Tetragonal CaMg6In2 from first principles

This crystal was modelled from SrMg6Ga2 (P4/mmm) by replacing Ga by In, then replacing Sr by Ca.

The geometry is from PBEsol (our DFT code, 420 eV cutoff) under symmetry constraints. Values from the hybrid HSE06 (our DFT code) and the machine-learned potential PET-OMat-S follow a separate relaxation.

Computing times, on virtual CPUs of a shared AMD EPYC server
Method | k-points | One run
PBEsol (our DFT code) | 7×7×3 | 25 s on 1 CPU
r2SCAN (VASP) | 7×7×3 | not given
HSE06 (our DFT code) | 7×7×3 | 45 s on 4 CPUs
PET-OMat-S | n/a | under 1 s on 1 CPU
One run is the wall time to compute the 9-atom cell from scratch, at fixed geometry with those k-points, plus any analysis of its bands, orbitals and charges, which differs between methods.

PBEsol: This metal's shear constants change too much with the k-mesh or smearing to give. HSE06 tends to make a metal's bands too wide and its moments too large, so a GGA is often nearer to measurement. The density of states is a broadened average over interpolated bands, and can be 20% or more from the value at the Fermi level itself.

Property | PBEsol | HSE06 | PET-OMat-S
Formation energy (eV/atom) | −0.127 | −0.132 | −0.115
Volume per atom (Å³) | 24.64 | 25.32 | 25.31
Bulk modulus (GPa) | 38 | 37 | 34
Density of states at E_F (states/eV per atom) | 0.45 | 0.36 | n/a
Highest phonon at Γ (cm⁻¹) | 249 | 244 | 237

It has no band gap in PBEsol, and the states at the Fermi level are mainly In p and Mg p. It has none in HSE06 either.

At 0 K, PBEsol finds no imaginary vibration at the zone centre.

data_CaMg6In2
_symmetry_space_group_name_H-M 'P4/mmm'
_symmetry_Int_Tables_number 123
_cell_length_a 4.53
_cell_length_b 4.53
_cell_length_c 10.806
_cell_angle_alpha 90
_cell_angle_beta 90
_cell_angle_gamma 90
loop_
_atom_site_label
_atom_site_fract_x
_atom_site_fract_y
_atom_site_fract_z
Mg1 0 0 0.5
Mg2 0.5 0.5 0.5
Mg3 0 0.5 0.2939
In1 0.5 0.5 0.128
Ca1 0 0 0